Crystal record: BaCaSb4O12 (P-31m)

The starting structure is that of CaSb2O6 (P-31m), with half of the Ca replaced by Ba in one ordered arrangement.

PBEsol: plane-wave DFT (VASP), gave the structure
PBE0@PBE: hybrid DFT (GPAW), at the PBEsol geometry
MACE-MPA-0+D3(BJ): machine-learned potential, relaxed for itself

Computing times, on virtual CPUs of a shared server
Method | k-points | One run
PBEsol (VASP) | 5×5×2 | not given
PBE0@PBE (GPAW) | 3×3×1 | 2.3 min on 6 CPUs
MACE-MPA-0+D3(BJ) | n/a | under 1 s on 1 CPU
One run is the wall time to compute the 18-atom cell from scratch, at fixed geometry with those k-points, plus any analysis of its bands, orbitals and charges, which differs between methods.

The PBE0@PBE k-mesh misses a band edge, which was reached by a step of 0.11 eV along the PBEsol bands.

data_BaCaSb4O12
_symmetry_space_group_name_H-M 'P-31m'
_symmetry_Int_Tables_number 162
_cell_length_a 5.305
_cell_length_b 5.305
_cell_length_c 10.81
_cell_angle_alpha 90
_cell_angle_beta 90
_cell_angle_gamma 120
loop_
_atom_site_label
_atom_site_fract_x
_atom_site_fract_y
_atom_site_fract_z
O1 0 0.3655 0.6302
O2 0 0.3862 0.1632
Ca1 0 0 0.5
Sb1 0.3333 0.6667 0.2684
Ba1 0 0 0

Property | Method and value
Band gap (eV) | PBEsol gives 2.88, PBE0@PBE gives 5.43
Formation energy (eV/atom) | PBEsol gives −2.005, MACE-MPA-0+D3(BJ) gives −2.167
Volume per atom (Å³) | PBEsol gives 14.64, MACE-MPA-0+D3(BJ) gives 14.75
Bulk modulus (GPa) | MACE-MPA-0+D3(BJ) gives 97
Harmonic-mean electron mass (m_e) | PBEsol gives 0.405
Highest TO phonon at Γ (cm⁻¹) | PBEsol gives 675, MACE-MPA-0+D3(BJ) gives 656

In PBEsol the gap is indirect; the valence edge is mainly O p; the conduction edge is mainly O p, Sb s and O s. mBJ in the program VASP has no result, as it failed a test of convergence.

At 0 K, PBEsol finds no imaginary vibration at the zone centre.